Relaxed structures: Ba4In2O

One point defect at a time was put into Ba4In2O: O vacancy; In-on-Ba antisite (site 1 of 3); N interstitial. The perfect cell has 28 atoms. Its lattice was held, and the atoms relaxed.

A neutral O vacancy in Ba4In2O (P21/m), 28-atom cell, relaxed in r2SCAN:
27
Lattice="6.2325 0 8.9146 -8.506 7.5523 -0.0259 -8.506 -7.5523 -0.0259" pbc="T T T"
Ba -6.318 -3.825 0.511
Ba -6.318 0.049 0.511
Ba -14.805 -0.017 0.565
Ba -6.299 3.793 0.591
In -9.131 1.894 2.117
In -0.625 1.882 2.143
O -6.402 5.664 2.237
In -3.586 1.847 2.283
In -12.092 1.93 2.258
Ba -0.153 -1.888 3.302
Ba -8.926 -1.888 3.447
Ba -4.56 5.664 3.869
Ba -4.242 -1.888 4.062
Ba -6.292 -5.584 5.019
Ba -6.292 1.808 5.019
Ba -10.616 1.868 5.544
Ba -2.11 1.908 5.569
In -7.149 -1.888 6.502
O -4.387 -5.631 6.606
In 1.292 -1.888 6.628
O -4.387 1.855 6.606
In -1.627 -1.888 6.744
In -1.66 5.664 6.744
Ba 4.02 0.004 8.241
Ba -4.486 3.772 8.215
Ba -4.436 -3.785 8.271
Ba -4.436 0.009 8.271

A neutral O vacancy in Ba4In2O (P21/m), 28-atom cell, relaxed in PBEsol:
27
Lattice="6.1034 0 8.6688 -8.3514 7.4444 -0.01 -8.3514 -7.4444 -0.01" pbc="T T T"
Ba -6.195 -3.77 0.5
Ba -14.522 -0.002 0.54
Ba -6.195 0.047 0.5
Ba -6.171 3.724 0.55
In -8.937 -5.593 2.071
In -8.937 1.871 2.071
In -11.897 1.902 2.243
O -6.291 5.583 2.169
In -3.545 1.82 2.253
Ba -0.18 -1.861 3.183
Ba -8.771 -1.861 3.315
Ba -4.468 5.583 3.788
Ba -4.194 -1.861 3.957
Ba -6.204 -5.515 4.892
Ba -6.204 1.793 4.892
Ba -10.412 1.847 5.447
Ba -2.06 1.875 5.457
In -7.017 -1.861 6.308
In 1.273 -1.861 6.432
O -4.318 -5.553 6.459
O -4.318 1.831 6.459
In -1.637 -1.861 6.58
In -1.66 5.583 6.556
Ba -4.427 3.731 8.041
Ba -4.379 -3.714 8.093
Ba -4.379 -0.008 8.093
Ba 3.924 -0.009 8.051

A neutral In-on-Ba antisite (site 1 of 3) in Ba4In2O (P21/m), 28-atom cell, relaxed in r2SCAN:
28
Lattice="6.2325 0 8.9146 -8.506 7.5523 -0.0259 -8.506 -7.5523 -0.0259" pbc="T T T"
Ba -14.767 0.019 0.553
Ba -6.261 3.757 0.579
Ba -6.622 -3.756 0.867
Ba -6.622 -0.02 0.867
In -0.752 1.684 2.129
In -9.258 2.092 2.104
In -3.682 1.738 2.24
In -12.188 2.039 2.214
O -6.132 5.664 2.171
O -6.389 -1.888 2.413
Ba 0.104 -1.888 3.356
Ba -3.971 5.664 3.478
In -8.412 -1.888 3.651
Ba -4.409 -1.888 3.821
Ba -6.322 -5.567 5.014
Ba -6.322 1.791 5.014
Ba -10.664 1.823 5.467
Ba -2.158 1.953 5.493
In -7.202 -1.888 6.465
O -4.422 -5.624 6.596
O -4.422 1.848 6.596
In -10.147 -1.888 6.701
In -1.647 -1.888 6.692
In 1.183 -1.888 6.731
Ba 3.943 -0.018 8.181
Ba -4.563 3.794 8.155
Ba -4.405 -3.786 8.265
Ba -4.405 0.01 8.265

A neutral In-on-Ba antisite (site 1 of 3) in Ba4In2O (P21/m), 28-atom cell, relaxed in PBEsol:
28
Lattice="6.1034 0 8.6688 -8.3514 7.4444 -0.01 -8.3514 -7.4444 -0.01" pbc="T T T"
Ba -14.498 0.034 0.528
Ba -6.147 3.688 0.538
Ba -6.455 -3.713 0.774
Ba -6.455 -0.009 0.774
In -0.699 1.738 2.107
In -9.051 1.984 2.097
O -6.064 5.583 2.104
In -3.63 1.731 2.224
In -11.981 1.991 2.214
O -6.261 -1.861 2.298
Ba 0.038 -1.861 3.213
In -8.337 -1.861 3.448
Ba -3.967 5.583 3.455
Ba -4.354 -1.861 3.762
Ba -6.232 -5.495 4.894
Ba -6.232 1.773 4.894
Ba -10.463 1.81 5.401
Ba -2.112 1.912 5.411
In -7.078 -1.861 6.269
O -4.355 -5.536 6.471
In -9.995 -1.861 6.527
In -1.623 -1.861 6.504
In 1.233 -1.861 6.464
O -4.355 1.814 6.471
Ba 3.867 -0.015 8.019
Ba -4.484 3.737 8.009
Ba -4.35 -3.698 8.108
Ba -4.35 -0.024 8.108

A neutral N interstitial in Ba4In2O (P21/m), 28-atom cell, relaxed in r2SCAN:
29
Lattice="6.2325 0 8.9146 -8.506 7.5523 -0.0259 -8.506 -7.5523 -0.0259" pbc="T T T"
Ba -14.458 -0.129 0.616
Ba -5.952 3.905 0.641
Ba -6.322 -3.799 0.719
Ba -6.322 0.023 0.719
In -9.142 1.849 2.216
In -0.636 1.927 2.241
O -6.353 -1.888 2.325
In -3.5 1.713 2.394
In -12.006 2.063 2.368
O -6.302 5.664 2.425
Ba -0.062 -1.888 3.333
Ba -8.601 -1.888 3.424
Ba -4.37 -1.888 3.795
Ba -4.392 5.664 3.932
Ba -6.237 -5.642 5.053
Ba -6.237 1.866 5.053
Ba -10.612 1.925 5.668
Ba -2.106 1.851 5.694
In -7.145 -1.888 6.524
O -4.406 -5.669 6.666
In 1.345 -1.888 6.659
O -4.406 1.893 6.666
In -1.549 -1.888 6.804
In -1.615 5.664 6.816
Ba -4.514 -3.665 8.317
Ba -4.514 -0.111 8.317
Ba 4.082 0.015 8.308
Ba -4.424 3.761 8.282
N -6.495 -1.888 8.623

A neutral N interstitial in Ba4In2O (P21/m), 28-atom cell, relaxed in PBEsol:
29
Lattice="6.1034 0 8.6688 -8.3514 7.4444 -0.01 -8.3514 -7.4444 -0.01" pbc="T T T"
Ba -14.207 -0.11 0.616
Ba -5.855 3.832 0.626
Ba -6.194 -3.758 0.666
Ba -6.194 0.036 0.666
O -6.239 -1.861 2.25
In -8.948 1.829 2.172
In -0.596 1.893 2.182
In -11.81 2.024 2.35
In -3.459 1.698 2.36
O -6.213 5.583 2.374
Ba -0.105 -1.861 3.23
Ba -8.476 -1.861 3.293
Ba -4.288 -1.861 3.717
Ba -4.316 5.583 3.861
Ba -6.147 -5.556 4.918
Ba -6.147 1.833 4.918
Ba -2.05 1.839 5.58
Ba -10.401 1.883 5.57
In -7.006 -1.861 6.325
O -4.33 -5.598 6.512
In 1.33 -1.861 6.461
O -4.33 1.876 6.512
In -1.563 -1.861 6.623
In -1.615 5.583 6.63
Ba -4.434 -3.61 8.128
Ba -4.434 -0.113 8.128
Ba 3.981 -0.003 8.117
Ba -4.37 3.725 8.107
N -6.404 -1.861 8.428
